Relaxed structures: K5SnAs3

One point defect at a time was put into K5SnAs3: As vacancy (6-fold site); Sn interstitial. The perfect cell has 36 atoms. Its lattice was held, and the atoms relaxed.

K5SnAs3 (P21/c), relaxed in r2SCAN (VASP):
{"group": "P2_1/c", "cell": {"a": 9.254, "b": 8.313, "c": 17.834, "beta": 121.23}, "sites": [["As", "4e", 0.2001, 0.2273, 0.7748], ["As", "4e", 0.239, 0.7421, 0.0796], ["As", "4e", 0.4855, 0.1856, 0.0644], ["K", "4e", 0.1037, 0.0034, 0.9104], ["K", "4e", 0.1591, 0.1738, 0.5793], ["K", "4e", 0.163, 0.6655, 0.241], ["K", "4e", 0.264, 0.5164, 0.9241], ["K", "4e", 0.4523, 0.0107, 0.2573], ["Sn", "4e", 0.4891, 0.1404, 0.914]]}

A neutral As vacancy (6-fold site) in K5SnAs3 (P21/c), 36-atom cell, spin-polarized, relaxed in r2SCAN (VASP):
35
Lattice="0 -8.3129 0 -9.2535 0 0.0149 -0.0312 0 -15.2493" pbc="T T T"
As -5.409 -1.509 -14.23
K -8.612 -2.742 -14.091
As -7.829 -6.143 -13.992
K -3.097 -3.924 -14.001
K -1.828 -8.255 -13.88
Sn -5.349 -7.092 -13.932
As -3.97 -6.334 -11.819
K -6.371 -4.072 -11.699
K -7.398 -0.287 -11.537
K -0.698 -5.55 -11.433
K -3.876 -1.238 -11.235
As -0.738 -2.237 -11.094
K -2.938 -4.026 -8.951
Sn -8.513 -3.187 -9.012
K -5.513 -6.758 -8.861
As -6.144 -1.898 -8.823
K -1.289 -0.029 -8.604
As -0.677 -2.739 -6.669
As -3.239 -6.319 -6.46
Sn -0.683 -5.466 -6.401
K -3.875 -1.416 -6.431
K -6.498 -4.1 -6.191
K -7.667 -0.372 -6.181
As -8.575 -6.093 -4.163
K -1.859 -8.204 -3.906
K -5.365 -6.907 -3.934
K -2.824 -4.031 -3.818
K -8.609 -2.859 -3.61
As -5.379 -1.884 -3.439
K -7.486 -8.304 -1.361
Sn -3.983 -1.162 -1.308
K -0.784 -5.606 -1.207
As -1.536 -2.139 -1.239
K -6.071 -4.275 -1.126
As -3.917 -6.771 -0.981

A neutral As vacancy (6-fold site) in K5SnAs3 (P21/c), 36-atom cell, spin-polarized, relaxed in PBEsol (VASP):
35
Lattice="0 -8.2672 0 -9.2229 0 0.0073 -0.0434 0 -15.1166" pbc="T T T"
As -5.415 -1.508 -14.098
K -8.601 -2.742 -13.978
As -7.806 -6.101 -13.866
K -3.111 -3.893 -13.875
K -1.834 -8.204 -13.781
Sn -5.329 -7.055 -13.807
As -3.94 -6.296 -11.702
K -6.344 -4.073 -11.578
K -7.409 -0.298 -11.451
K -0.698 -5.51 -11.336
K -3.882 -1.226 -11.142
As -0.766 -2.228 -11.004
K -2.943 -3.997 -8.856
Sn -8.52 -3.142 -8.924
K -5.472 -6.755 -8.783
As -6.137 -1.897 -8.755
K -1.309 -0.01 -8.544
As -0.704 -2.696 -6.597
As -3.221 -6.29 -6.405
Sn -0.668 -5.427 -6.372
K -3.885 -1.387 -6.371
K -6.474 -4.086 -6.151
K -7.663 -0.367 -6.141
As -8.524 -6.056 -4.146
K -1.822 -8.141 -3.868
K -5.341 -6.883 -3.905
K -2.834 -3.994 -3.808
K -8.589 -2.851 -3.585
As -5.386 -1.883 -3.421
Sn -3.978 -1.163 -1.302
K -7.451 -0.002 -1.337
K -0.769 -5.565 -1.203
As -1.536 -2.145 -1.233
K -6.042 -4.266 -1.131
As -3.886 -6.733 -0.98

A neutral Sn interstitial in K5SnAs3 (P21/c), 36-atom cell, relaxed in r2SCAN (VASP):
37
Lattice="0 -8.3129 0 -9.2535 0 0.0149 -0.0312 0 -15.2493" pbc="T T T"
K -2.974 -3.876 -14.208
K -8.518 -2.665 -14.136
As -5.201 -1.42 -14.148
As -7.768 -6.152 -13.998
Sn -5.281 -7.012 -13.928
K -1.85 -0.032 -13.623
K -6.229 -3.887 -12.04
As -3.828 -6.187 -11.937
K -0.634 -5.473 -11.709
K -7.392 -0.076 -11.291
As -0.667 -2.193 -11.161
K -3.887 -1.029 -11.01
K -5.703 -5.792 -9.319
K -2.665 -4.187 -9.29
Sn -8.518 -3.048 -9.085
As -6.019 -2.386 -8.991
K -1.516 -8.267 -8.693
As -8.79 -5.734 -8.703
As -4.284 -7.501 -7.121
K -7.473 -0.034 -6.833
As -0.512 -2.47 -6.732
Sn -0.618 -5.133 -6.356
K -3.931 -2.133 -6.333
K -6.637 -4.198 -6.164
Sn -3.38 -5.528 -5.975
K -1.852 -0.097 -4.286
As -8.734 -5.982 -4.142
K -5.618 -7.104 -3.941
K -8.515 -2.66 -3.654
As -5.235 -1.938 -3.257
K -2.695 -4.062 -2.995
Sn -3.843 -0.996 -1.254
K -0.749 -6.51 -1.199
K -6.3 -4.35 -1.232
As -1.296 -1.695 -1.216
K -7.283 -0.103 -1.2
As -4.004 -6.617 -1.038

A neutral Sn interstitial in K5SnAs3 (P21/c), 36-atom cell, relaxed in PBEsol (VASP):
37
Lattice="0 -8.2672 0 -9.2229 0 0.0073 -0.0434 0 -15.1166" pbc="T T T"
K -2.992 -3.841 -14.098
K -8.515 -2.671 -14.022
As -5.196 -1.402 -14.008
As -7.737 -6.098 -13.88
Sn -5.253 -6.957 -13.807
K -1.867 -0.037 -13.51
K -6.184 -3.86 -11.934
As -3.787 -6.128 -11.83
K -0.622 -5.424 -11.614
K -7.408 -0.085 -11.222
As -0.693 -2.167 -11.07
K -3.894 -0.995 -10.902
K -5.677 -5.776 -9.244
K -2.644 -4.13 -9.203
Sn -8.5 -3.026 -9.014
As -6.001 -2.353 -8.903
As -8.749 -5.709 -8.651
K -1.519 -8.202 -8.601
As -4.298 -7.51 -7.07
K -7.465 -0.049 -6.774
As -0.536 -2.458 -6.666
Sn -0.625 -5.12 -6.303
K -3.92 -2.145 -6.26
K -6.635 -4.206 -6.138
Sn -3.388 -5.511 -5.948
K -1.841 -0.065 -4.235
As -8.699 -5.952 -4.098
K -5.6 -7.083 -3.913
K -8.498 -2.647 -3.632
As -5.242 -1.943 -3.233
K -2.697 -4.025 -2.996
K -6.283 -4.362 -1.257
K -0.74 -6.449 -1.175
As -1.292 -1.689 -1.211
Sn -3.836 -0.993 -1.245
K -7.252 -0.124 -1.161
As -3.975 -6.574 -1.054
